Relaxed structures: Cd6SSe4Te

In Cd6SSe4Te, every Cd atom was replaced by Zn or Hg. Each began in the structure of Cd6SSe4Te, and the atoms and the lattice relaxed within its symmetry.

Cd6SSe4Te (P3m1), relaxed in r2SCAN (our DFT code):
{"group": "P3m1", "cell": {"a": 4.36, "c": 21.332}, "sites": [["Cd", "1b", "1/3", "2/3", 0.0072], ["Cd", "1b", "1/3", "2/3", 0.3245], ["Cd", "1b", "1/3", "2/3", 0.6773], ["Cd", "1c", "2/3", "1/3", 0.1593], ["Cd", "1c", "2/3", "1/3", 0.4901], ["Cd", "1c", "2/3", "1/3", 0.8419], ["S", "1b", "1/3", "2/3", 0.1268], ["Se", "1b", "1/3", "2/3", 0.4493], ["Se", "1b", "1/3", "2/3", 0.8015], ["Se", "1c", "2/3", "1/3", 0.2842], ["Se", "1c", "2/3", "1/3", 0.9667], ["Te", "1c", "2/3", "1/3", 0.623]]}

Cd6SSe4Te (P3m1), relaxed in r2SCAN+rVV10 (our DFT code):
{"group": "P3m1", "cell": {"a": 4.336, "c": 21.226}, "sites": [["Cd", "1b", "1/3", "2/3", 0.0073], ["Cd", "1b", "1/3", "2/3", 0.3244], ["Cd", "1b", "1/3", "2/3", 0.6775], ["Cd", "1c", "2/3", "1/3", 0.1592], ["Cd", "1c", "2/3", "1/3", 0.4901], ["Cd", "1c", "2/3", "1/3", 0.842], ["S", "1b", "1/3", "2/3", 0.1269], ["Se", "1b", "1/3", "2/3", 0.4492], ["Se", "1b", "1/3", "2/3", 0.8016], ["Se", "1c", "2/3", "1/3", 0.2841], ["Se", "1c", "2/3", "1/3", 0.9667], ["Te", "1c", "2/3", "1/3", 0.6228]]}

Cd6SSe4Te (P3m1), relaxed in vdW-DF-C09 (SIESTA):
{"group": "P3m1", "cell": {"a": 4.309, "c": 21.133}, "sites": [["Cd", "1b", "1/3", "2/3", 0.008], ["Cd", "1b", "1/3", "2/3", 0.3241], ["Cd", "1b", "1/3", "2/3", 0.6779], ["Cd", "1c", "2/3", "1/3", 0.1588], ["Cd", "1c", "2/3", "1/3", 0.4896], ["Cd", "1c", "2/3", "1/3", 0.8422], ["S", "1b", "1/3", "2/3", 0.1274], ["Se", "1b", "1/3", "2/3", 0.4489], ["Se", "1b", "1/3", "2/3", 0.8018], ["Se", "1c", "2/3", "1/3", 0.2838], ["Se", "1c", "2/3", "1/3", 0.9668], ["Te", "1c", "2/3", "1/3", 0.6225]]}

Zn6SSe4Te (P3m1), relaxed in r2SCAN (our DFT code):
{"group": "P3m1", "cell": {"a": 4.023, "c": 19.82}, "sites": [["S", "1b", "1/3", "2/3", 0.1257], ["Se", "1b", "1/3", "2/3", 0.4492], ["Se", "1b", "1/3", "2/3", 0.8009], ["Se", "1c", "2/3", "1/3", 0.284], ["Se", "1c", "2/3", "1/3", 0.966], ["Te", "1c", "2/3", "1/3", 0.6235], ["Zn", "1b", "1/3", "2/3", 0.0076], ["Zn", "1b", "1/3", "2/3", 0.3251], ["Zn", "1b", "1/3", "2/3", 0.6777], ["Zn", "1c", "2/3", "1/3", 0.1597], ["Zn", "1c", "2/3", "1/3", 0.4904], ["Zn", "1c", "2/3", "1/3", 0.8419]]}

Zn6SSe4Te (P3m1), relaxed in r2SCAN+rVV10 (our DFT code):
{"group": "P3m1", "cell": {"a": 4.003, "c": 19.741}, "sites": [["S", "1b", "1/3", "2/3", 0.1258], ["Se", "1b", "1/3", "2/3", 0.4492], ["Se", "1b", "1/3", "2/3", 0.8009], ["Se", "1c", "2/3", "1/3", 0.284], ["Se", "1c", "2/3", "1/3", 0.9659], ["Te", "1c", "2/3", "1/3", 0.6234], ["Zn", "1b", "1/3", "2/3", 0.0076], ["Zn", "1b", "1/3", "2/3", 0.3251], ["Zn", "1b", "1/3", "2/3", 0.6778], ["Zn", "1c", "2/3", "1/3", 0.1597], ["Zn", "1c", "2/3", "1/3", 0.4905], ["Zn", "1c", "2/3", "1/3", 0.8419]]}

Zn6SSe4Te (P3m1), relaxed in vdW-DF-C09 (SIESTA):
{"group": "P3m1", "cell": {"a": 4.012, "c": 19.652}, "sites": [["S", "1b", "1/3", "2/3", 0.1268], ["Se", "1b", "1/3", "2/3", 0.4488], ["Se", "1b", "1/3", "2/3", 0.8015], ["Se", "1c", "2/3", "1/3", 0.2841], ["Se", "1c", "2/3", "1/3", 0.9666], ["Te", "1c", "2/3", "1/3", 0.623], ["Zn", "1b", "1/3", "2/3", 0.0084], ["Zn", "1b", "1/3", "2/3", 0.3243], ["Zn", "1b", "1/3", "2/3", 0.6777], ["Zn", "1c", "2/3", "1/3", 0.1591], ["Zn", "1c", "2/3", "1/3", 0.4894], ["Zn", "1c", "2/3", "1/3", 0.842]]}

Hg6SSe4Te (P3m1), relaxed in r2SCAN (our DFT code):
{"group": "P3m1", "cell": {"a": 4.385, "c": 21.568}, "sites": [["Hg", "1b", "1/3", "2/3", 0.0072], ["Hg", "1b", "1/3", "2/3", 0.3248], ["Hg", "1b", "1/3", "2/3", 0.6774], ["Hg", "1c", "2/3", "1/3", 0.1594], ["Hg", "1c", "2/3", "1/3", 0.491], ["Hg", "1c", "2/3", "1/3", 0.8418], ["S", "1b", "1/3", "2/3", 0.1266], ["Se", "1b", "1/3", "2/3", 0.4497], ["Se", "1b", "1/3", "2/3", 0.8004], ["Se", "1c", "2/3", "1/3", 0.2844], ["Se", "1c", "2/3", "1/3", 0.9658], ["Te", "1c", "2/3", "1/3", 0.6231]]}

Hg6SSe4Te (P3m1), relaxed in r2SCAN+rVV10 (our DFT code):
{"group": "P3m1", "cell": {"a": 4.356, "c": 21.445}, "sites": [["Hg", "1b", "1/3", "2/3", 0.0073], ["Hg", "1b", "1/3", "2/3", 0.3248], ["Hg", "1b", "1/3", "2/3", 0.6776], ["Hg", "1c", "2/3", "1/3", 0.1593], ["Hg", "1c", "2/3", "1/3", 0.491], ["Hg", "1c", "2/3", "1/3", 0.8419], ["S", "1b", "1/3", "2/3", 0.1268], ["Se", "1b", "1/3", "2/3", 0.4496], ["Se", "1b", "1/3", "2/3", 0.8005], ["Se", "1c", "2/3", "1/3", 0.2842], ["Se", "1c", "2/3", "1/3", 0.9659], ["Te", "1c", "2/3", "1/3", 0.6228]]}

Hg6SSe4Te (P3m1), relaxed in vdW-DF-C09 (SIESTA):
{"group": "P3m1", "cell": {"a": 4.363, "c": 20.909}, "sites": [["Hg", "1b", "1/3", "2/3", 0.0071], ["Hg", "1b", "1/3", "2/3", 0.3223], ["Hg", "1b", "1/3", "2/3", 0.676], ["Hg", "1c", "2/3", "1/3", 0.1571], ["Hg", "1c", "2/3", "1/3", 0.4889], ["Hg", "1c", "2/3", "1/3", 0.8412], ["S", "1b", "1/3", "2/3", 0.1292], ["Se", "1b", "1/3", "2/3", 0.4503], ["Se", "1b", "1/3", "2/3", 0.8023], ["Se", "1c", "2/3", "1/3", 0.2853], ["Se", "1c", "2/3", "1/3", 0.9683], ["Te", "1c", "2/3", "1/3", 0.6237]]}

Hg6SSe4Te (P3m1), held on the lattice of Cd6SSe4Te, relaxed in r2SCAN (our DFT code):
{"group": "P3m1", "cell": {"a": 4.36, "c": 21.332}, "sites": [["Hg", "1b", "1/3", "2/3", 0.0071], ["Hg", "1b", "1/3", "2/3", 0.3245], ["Hg", "1b", "1/3", "2/3", 0.6774], ["Hg", "1c", "2/3", "1/3", 0.159], ["Hg", "1c", "2/3", "1/3", 0.4907], ["Hg", "1c", "2/3", "1/3", 0.8417], ["S", "1b", "1/3", "2/3", 0.1271], ["Se", "1b", "1/3", "2/3", 0.4498], ["Se", "1b", "1/3", "2/3", 0.8008], ["Se", "1c", "2/3", "1/3", 0.2845], ["Se", "1c", "2/3", "1/3", 0.9662], ["Te", "1c", "2/3", "1/3", 0.623]]}

Hg6SSe4Te (P3m1), held on the lattice of Cd6SSe4Te, relaxed in PBEsol (our DFT code):
{"group": "P3m1", "cell": {"a": 4.317, "c": 21.184}, "sites": [["Hg", "1b", "1/3", "2/3", 0.0073], ["Hg", "1b", "1/3", "2/3", 0.3246], ["Hg", "1b", "1/3", "2/3", 0.6775], ["Hg", "1c", "2/3", "1/3", 0.1589], ["Hg", "1c", "2/3", "1/3", 0.4909], ["Hg", "1c", "2/3", "1/3", 0.8417], ["S", "1b", "1/3", "2/3", 0.1271], ["Se", "1b", "1/3", "2/3", 0.4497], ["Se", "1b", "1/3", "2/3", 0.8006], ["Se", "1c", "2/3", "1/3", 0.2843], ["Se", "1c", "2/3", "1/3", 0.9661], ["Te", "1c", "2/3", "1/3", 0.6228]]}

Hg6SSe4Te (P3m1), held on the lattice of Cd6SSe4Te, relaxed in r2SCAN+rVV10 (our DFT code):
{"group": "P3m1", "cell": {"a": 4.336, "c": 21.226}, "sites": [["Hg", "1b", "1/3", "2/3", 0.0072], ["Hg", "1b", "1/3", "2/3", 0.3244], ["Hg", "1b", "1/3", "2/3", 0.6776], ["Hg", "1c", "2/3", "1/3", 0.1588], ["Hg", "1c", "2/3", "1/3", 0.4907], ["Hg", "1c", "2/3", "1/3", 0.8418], ["S", "1b", "1/3", "2/3", 0.1273], ["Se", "1b", "1/3", "2/3", 0.4496], ["Se", "1b", "1/3", "2/3", 0.8009], ["Se", "1c", "2/3", "1/3", 0.2844], ["Se", "1c", "2/3", "1/3", 0.9663], ["Te", "1c", "2/3", "1/3", 0.6228]]}

Hg6SSe4Te (P3m1), held on the lattice of Cd6SSe4Te, relaxed in vdW-DF-C09 (SIESTA):
{"group": "P3m1", "cell": {"a": 4.309, "c": 21.133}, "sites": [["Hg", "1b", "1/3", "2/3", 0.008], ["Hg", "1b", "1/3", "2/3", 0.3234], ["Hg", "1b", "1/3", "2/3", 0.6772], ["Hg", "1c", "2/3", "1/3", 0.1582], ["Hg", "1c", "2/3", "1/3", 0.49], ["Hg", "1c", "2/3", "1/3", 0.842], ["S", "1b", "1/3", "2/3", 0.1282], ["Se", "1b", "1/3", "2/3", 0.4494], ["Se", "1b", "1/3", "2/3", 0.8012], ["Se", "1c", "2/3", "1/3", 0.2843], ["Se", "1c", "2/3", "1/3", 0.967], ["Te", "1c", "2/3", "1/3", 0.6227]]}
